Relaxed structures: Y2Sc2InN5

Films of Y2Sc2InN5 with (110) faces were cut to different thicknesses. Each has the bulk's composition, and bare surfaces. Indices refer to the conventional cell of the ordered crystal (I4/mmm). The in-plane lattice was held at the bulk's, and all atoms relaxed.

The (110) surface of Y2Sc2InN5 (I4/mmm), 4.8 Å film, relaxed in PBE (Quantum ESPRESSO):
20
Lattice="4.7506 0 0 -2.3753 11.6998 0 0 0 15.376" pbc="T T F"
N 0 0 6.459
Y 2.375 4.607 6.499
Y 0 7.093 6.499
In 2.375 0 6.551
Sc 0 2.222 6.641
N 2.375 2.27 6.636
N 0 4.566 6.586
N 2.375 7.134 6.586
N 0 9.429 6.636
Sc 2.375 9.478 6.641
Sc 2.375 2.222 8.735
N 0 2.27 8.74
N 2.375 9.429 8.74
Sc 0 9.478 8.735
In 0 0 8.825
N 2.375 4.566 8.79
N 0 7.134 8.79
N 2.375 0 8.917
Y 0 4.607 8.877
Y 2.375 7.093 8.877

The (110) surface of Y2Sc2InN5 (I4/mmm), 7.1 Å film, relaxed in PBE (Quantum ESPRESSO):
30
Lattice="4.7506 0 0 -2.3753 11.6998 0 0 0 17.752" pbc="T T F"
N 0 0 6.543
N 0 4.526 6.517
Y 2.375 4.569 6.469
Y 0 7.131 6.469
N 2.375 7.174 6.517
In 2.375 0 6.57
Sc 0 2.244 6.696
N 2.375 2.278 6.657
N 0 9.421 6.657
Sc 2.375 9.456 6.696
In 0 0 8.876
N 2.375 0 8.876
Sc 2.375 2.237 8.876
N 0 2.306 8.876
N 2.375 4.602 8.876
Y 0 4.656 8.876
Y 2.375 7.044 8.876
N 0 7.098 8.876
N 2.375 9.393 8.876
Sc 0 9.462 8.876
Sc 0 2.244 11.056
N 2.375 2.278 11.095
N 0 9.421 11.095
Sc 2.375 9.456 11.056
N 0 0 11.209
In 2.375 0 11.182
N 0 4.526 11.235
N 2.375 7.174 11.235
Y 2.375 4.569 11.283
Y 0 7.131 11.283

The (110) surface of Y2Sc2InN5 (I4/mmm), 9.5 Å film, relaxed in PBE (Quantum ESPRESSO):
40
Lattice="4.7506 0 0 -2.3753 11.6998 0 0 0 20.128" pbc="T T F"
N 0 4.52 6.509
Y 2.375 4.562 6.452
Y 0 7.138 6.452
N 2.375 7.18 6.509
N 0 0 6.559
In 2.375 0 6.602
Sc 0 2.232 6.722
N 2.375 2.261 6.701
N 0 9.439 6.701
Sc 2.375 9.468 6.722
N 2.375 4.598 8.817
N 0 7.102 8.817
In 0 0 8.896
N 0 2.311 8.885
Sc 2.375 2.252 8.897
Y 0 4.638 8.852
Y 2.375 7.062 8.852
Sc 0 9.448 8.897
N 2.375 9.388 8.885
N 2.375 0 8.95
N 0 0 11.178
In 2.375 0 11.232
Sc 0 2.252 11.231
N 2.375 2.311 11.243
N 0 9.388 11.243
Sc 2.375 9.448 11.231
N 0 4.598 11.311
Y 2.375 4.638 11.276
Y 0 7.062 11.276
N 2.375 7.102 11.311
Sc 2.375 2.232 13.405
N 0 2.261 13.427
N 2.375 9.439 13.427
Sc 0 9.468 13.405
In 0 0 13.526
N 2.375 0 13.569
N 2.375 4.52 13.619
N 0 7.18 13.619
Y 0 4.562 13.676
Y 2.375 7.138 13.676
